Relaxed structures: HfZr3O8

Biaxial strain was applied to HfZr3O8 in the (001) plane. Positive strain is tensile. Indices refer to the conventional cell of the ordered crystal (Pmm2). On the tetragonal axes of the simpler crystal in which Zr and Hf aren't told apart, (001) is of the type {001}. The atoms and the rest of the lattice relaxed, so that the only stress is the imposed one.

HfZr3O8 (Pmm2), +1% biaxial strain in the (001) plane, relaxed in PBE (VASP):
{"group": "Pmm2", "cell": {"a": 3.652, "b": 7.303, "c": 5.246}, "sites": [["Hf", "1a", 0, 0, 0.0018], ["O", "1c", 0.5, 0, 0.1902], ["O", "1c", 0.5, 0, 0.6946], ["O", "1d", 0.5, 0.5, 0.1921], ["O", "1d", 0.5, 0.5, 0.6917], ["O", "2g", 0, 0.2469, 0.3068], ["O", "2g", 0, 0.2484, 0.8088], ["Zr", "1b", 0, 0.5, 0.9984], ["Zr", "2h", 0.5, 0.2488, 0.5]]}

HfZr3O8 (Pmm2), +2% biaxial strain in the (001) plane, relaxed in PBE (VASP):
{"group": "Pmm2", "cell": {"a": 3.689, "b": 7.375, "c": 5.228}, "sites": [["Hf", "1a", 0, 0, 0.0022], ["O", "1c", 0.5, 0, 0.1888], ["O", "1c", 0.5, 0, 0.693], ["O", "1d", 0.5, 0.5, 0.1899], ["O", "1d", 0.5, 0.5, 0.6894], ["O", "2g", 0, 0.2465, 0.3087], ["O", "2g", 0, 0.2483, 0.8107], ["Zr", "1b", 0, 0.5, 0.9981], ["Zr", "2h", 0.5, 0.2486, 0.5]]}

HfZr3O8 (Pmm2), +3% biaxial strain in the (001) plane, relaxed in PBE (VASP):
{"group": "Pmm2", "cell": {"a": 3.725, "b": 7.448, "c": 5.213}, "sites": [["Hf", "1a", 0, 0, 0.0027], ["O", "1c", 0.5, 0, 0.1872], ["O", "1c", 0.5, 0, 0.6914], ["O", "1d", 0.5, 0.5, 0.1873], ["O", "1d", 0.5, 0.5, 0.6869], ["O", "2g", 0, 0.2459, 0.3108], ["O", "2g", 0, 0.2482, 0.8127], ["Zr", "1b", 0, 0.5, 0.9976], ["Zr", "2h", 0.5, 0.2483, 0.5]]}

HfZr3O8 (Pmm2), +3% biaxial strain in the (001) plane, other dimensions held, relaxed in PBE (VASP):
{"group": "Pmm2", "cell": {"a": 3.725, "b": 7.448, "c": 5.267}, "sites": [["Hf", "1a", 0, 0, 0.0029], ["O", "1c", 0.5, 0, 0.1842], ["O", "1c", 0.5, 0, 0.6882], ["O", "1d", 0.5, 0.5, 0.184], ["O", "1d", 0.5, 0.5, 0.6837], ["O", "2g", 0, 0.2457, 0.3139], ["O", "2g", 0, 0.2482, 0.8159], ["Zr", "1b", 0, 0.5, 0.9974], ["Zr", "2h", 0.5, 0.2483, 0.5]]}
